Relaxed structures: CaMgPd6

In CaMgPd6, every Ca atom was replaced by Sc, Sr or Y. Each began in the structure of CaMgPd6, and the atoms and the lattice relaxed within its symmetry.

CaMgPd6 (P4/mmm), relaxed in PBEsol (our DFT code):
{"group": "P4/mmm", "cell": {"a": 3.987, "c": 7.929}, "sites": [["Ca", "1a", 0, 0, 0], ["Mg", "1b", 0, 0, 0.5], ["Pd", "1c", 0.5, 0.5, 0], ["Pd", "1d", 0.5, 0.5, 0.5], ["Pd", "4i", 0, 0.5, 0.2627]]}

CaMgPd6 (P4/mmm), relaxed in SOGGA (VASP):
{"group": "P4/mmm", "cell": {"a": 3.974, "c": 7.898}, "sites": [["Ca", "1a", 0, 0, 0], ["Mg", "1b", 0, 0, 0.5], ["Pd", "1c", 0.5, 0.5, 0], ["Pd", "1d", 0.5, 0.5, 0.5], ["Pd", "4i", 0, 0.5, 0.2627]]}

CaMgPd6 (P4/mmm), relaxed in LDA (VASP):
{"group": "P4/mmm", "cell": {"a": 3.945, "c": 7.851}, "sites": [["Ca", "1a", 0, 0, 0], ["Mg", "1b", 0, 0, 0.5], ["Pd", "1c", 0.5, 0.5, 0], ["Pd", "1d", 0.5, 0.5, 0.5], ["Pd", "4i", 0, 0.5, 0.2622]]}

ScMgPd6 (P4/mmm), relaxed in SOGGA (VASP):
{"group": "P4/mmm", "cell": {"a": 3.916, "c": 7.806}, "sites": [["Mg", "1b", 0, 0, 0.5], ["Pd", "1c", 0.5, 0.5, 0], ["Pd", "1d", 0.5, 0.5, 0.5], ["Pd", "4i", 0, 0.5, 0.2513], ["Sc", "1a", 0, 0, 0]]}

ScMgPd6 (P4/mmm), relaxed in LDA (VASP):
{"group": "P4/mmm", "cell": {"a": 3.893, "c": 7.762}, "sites": [["Mg", "1b", 0, 0, 0.5], ["Pd", "1c", 0.5, 0.5, 0], ["Pd", "1d", 0.5, 0.5, 0.5], ["Pd", "4i", 0, 0.5, 0.2513], ["Sc", "1a", 0, 0, 0]]}

SrMgPd6 (P4/mmm), relaxed in PBEsol (our DFT code):
{"group": "P4/mmm", "cell": {"a": 4.051, "c": 8.004}, "sites": [["Mg", "1b", 0, 0, 0.5], ["Pd", "1c", 0.5, 0.5, 0], ["Pd", "1d", 0.5, 0.5, 0.5], ["Pd", "4i", 0, 0.5, 0.2714], ["Sr", "1a", 0, 0, 0]]}

SrMgPd6 (P4/mmm), relaxed in SOGGA (VASP):
{"group": "P4/mmm", "cell": {"a": 4.04, "c": 7.965}, "sites": [["Mg", "1b", 0, 0, 0.5], ["Pd", "1c", 0.5, 0.5, 0], ["Pd", "1d", 0.5, 0.5, 0.5], ["Pd", "4i", 0, 0.5, 0.2714], ["Sr", "1a", 0, 0, 0]]}

SrMgPd6 (P4/mmm), relaxed in LDA (VASP):
{"group": "P4/mmm", "cell": {"a": 4.012, "c": 7.928}, "sites": [["Mg", "1b", 0, 0, 0.5], ["Pd", "1c", 0.5, 0.5, 0], ["Pd", "1d", 0.5, 0.5, 0.5], ["Pd", "4i", 0, 0.5, 0.2715], ["Sr", "1a", 0, 0, 0]]}

YMgPd6 (P4/mmm), relaxed in PBEsol (our DFT code):
{"group": "P4/mmm", "cell": {"a": 4.005, "c": 7.89}, "sites": [["Mg", "1b", 0, 0, 0.5], ["Pd", "1c", 0.5, 0.5, 0], ["Pd", "1d", 0.5, 0.5, 0.5], ["Pd", "4i", 0, 0.5, 0.2607], ["Y", "1a", 0, 0, 0]]}

YMgPd6 (P4/mmm), relaxed in SOGGA (VASP):
{"group": "P4/mmm", "cell": {"a": 3.99, "c": 7.86}, "sites": [["Mg", "1b", 0, 0, 0.5], ["Pd", "1c", 0.5, 0.5, 0], ["Pd", "1d", 0.5, 0.5, 0.5], ["Pd", "4i", 0, 0.5, 0.2606], ["Y", "1a", 0, 0, 0]]}

YMgPd6 (P4/mmm), relaxed in LDA (VASP):
{"group": "P4/mmm", "cell": {"a": 3.968, "c": 7.817}, "sites": [["Mg", "1b", 0, 0, 0.5], ["Pd", "1c", 0.5, 0.5, 0], ["Pd", "1d", 0.5, 0.5, 0.5], ["Pd", "4i", 0, 0.5, 0.2609], ["Y", "1a", 0, 0, 0]]}

YMgPd6 (P4/mmm), held on the lattice of CaMgPd6, relaxed in r2SCAN (our DFT code):
{"group": "P4/mmm", "cell": {"a": 4.022, "c": 7.984}, "sites": [["Mg", "1b", 0, 0, 0.5], ["Pd", "1c", 0.5, 0.5, 0], ["Pd", "1d", 0.5, 0.5, 0.5], ["Pd", "4i", 0, 0.5, 0.2613], ["Y", "1a", 0, 0, 0]]}

YMgPd6 (P4/mmm), held on the lattice of CaMgPd6, relaxed in PBEsol (our DFT code):
{"group": "P4/mmm", "cell": {"a": 3.987, "c": 7.929}, "sites": [["Mg", "1b", 0, 0, 0.5], ["Pd", "1c", 0.5, 0.5, 0], ["Pd", "1d", 0.5, 0.5, 0.5], ["Pd", "4i", 0, 0.5, 0.2605], ["Y", "1a", 0, 0, 0]]}

YMgPd6 (P4/mmm), held on the lattice of CaMgPd6, relaxed in SOGGA (VASP):
{"group": "P4/mmm", "cell": {"a": 3.974, "c": 7.898}, "sites": [["Mg", "1b", 0, 0, 0.5], ["Pd", "1c", 0.5, 0.5, 0], ["Pd", "1d", 0.5, 0.5, 0.5], ["Pd", "4i", 0, 0.5, 0.2604], ["Y", "1a", 0, 0, 0]]}

YMgPd6 (P4/mmm), held on the lattice of CaMgPd6, relaxed in LDA (VASP):
{"group": "P4/mmm", "cell": {"a": 3.945, "c": 7.851}, "sites": [["Mg", "1b", 0, 0, 0.5], ["Pd", "1c", 0.5, 0.5, 0], ["Pd", "1d", 0.5, 0.5, 0.5], ["Pd", "4i", 0, 0.5, 0.2608], ["Y", "1a", 0, 0, 0]]}
